Computed properties of InTaCl8 (P2)

The starting structure is that of HfCl4 (P2/c), with Hf replaced by equal parts of In and Ta in one ordered arrangement.

The geometry is from PBE+D3(BJ) (GPAW, 550 eV cutoff) under symmetry constraints. Single-point runs followed with the hybrid PBEsol0 (VASP) and LAK (VASP). Values from the machine-learned potential PET-OMat-S+D3(BJ) follow a separate relaxation.

Computing times, on virtual CPUs of a shared server
Method | k-points | One run
PBE+D3(BJ) (GPAW) | 4×3×4 | 6.1 min on 2 CPUs
LAK (VASP) | 4×3×4 | not given
PBEsol0 (VASP) | 2×2×2 | not given
PET-OMat-S+D3(BJ) | n/a | under 1 s on 1 CPU
One run is the wall time to compute the 10-atom cell from scratch, at fixed geometry with those k-points, plus any analysis of its bands, orbitals and charges, which differs between methods.

The crystal is monoclinic (P2). Its primitive cell in fractional coordinates:
a, b, c = 5.9, 7.785, 6.072 Å; α, β, γ = 90°, 98.84°, 90°
Cl 0.2727 0.5797 0.2889
Cl 0.7273 0.5797 0.7111
Cl 0.7643 0.8691 0.2082
Cl 0.2357 0.8691 0.7918
Cl 0.7294 0.1414 0.7104
Cl 0.2706 0.1414 0.2896
Cl 0.7381 0.3774 0.2352
Cl 0.2619 0.3774 0.7648
In 0 0.7328 0.5
Ta 0.5 0.3321 0.5

Ta has 6 Cl at 2.27 to 2.57 Å; In has 4 Cl at 2.33 to 2.51 Å.

Property | Method and value
Band gap (eV) | PBE+D3(BJ) gives 2.57, PBEsol0 gives 4.51, LAK gives 3.07
Formation energy (eV/atom) | PBE+D3(BJ) gives −1.329, PET-OMat-S+D3(BJ) gives −1.501
Volume per atom (Å³) | PBE+D3(BJ) gives 27.56, PET-OMat-S+D3(BJ) gives 27.88
Bulk modulus (GPa) | PET-OMat-S+D3(BJ) gives 9

In PBE+D3(BJ) the gap is nearly direct; the valence edge is mainly Cl p; the conduction edge is mainly Ta d.

At 0 K, PET-OMat-S+D3(BJ) finds no imaginary vibration in a supercell of 80 atoms.